Computed properties of CoPtNi (P2/m)

The starting structure is that of Ni (Fm-3m), with 1/3 of the Ni replaced by Pt and 1/3 of the Ni replaced by Co in one ordered arrangement.

PBE: plane-wave DFT (VASP), gave the structure
PET-OMat-S: machine-learned potential, relaxed for itself

Computing times, on virtual CPUs of a shared server
Method | k-points | One run
PBE (VASP) | 8×14×6 | 3.5 min on 4 CPUs
PET-OMat-S | n/a | under 1 s on 1 CPU
One run is the wall time to compute the 6-atom cell from scratch, at fixed geometry with those k-points, plus any analysis of its bands, orbitals and charges, which differs between methods.

The density of states is a broadened average over interpolated bands, and can be 20% or more from the value at the Fermi level itself. Bulk CoPtNi was computed with parallel spins. At its relaxed geometry under PBE, the lower of two antiparallel starts ends within 15 meV per magnetic atom, so the true order is left open.

The crystal is monoclinic (P2/m). Its primitive cell in POSCAR format:
CoPtNi
1.0
4.459 0 0.0837
0 2.6626 0
0.1184 0 6.4061
Co Ni Pt
2 2 2
Direct
0.5 0 0.5
0 0.5 0.5
0.8214 0 0.8174
0.1786 0 0.1826
0.3172 0.5 0.8279
0.6828 0.5 0.1721

Property | PBE | PET-OMat-S
Formation energy (eV/atom) | −0.063 | −0.068
Spin moment per atom (μB) | 0.94 | n/a
Volume per atom (Å³) | 12.67 | 12.62
Bulk modulus (GPa) | n/a | 197
Density of states at E_F (states/eV per atom) | 1.17 | n/a

It has no band gap in PBE, and the states at the Fermi level are mainly Co d and Ni d.

At 0 K, PET-OMat-S finds no imaginary vibration in a supercell of 48 atoms.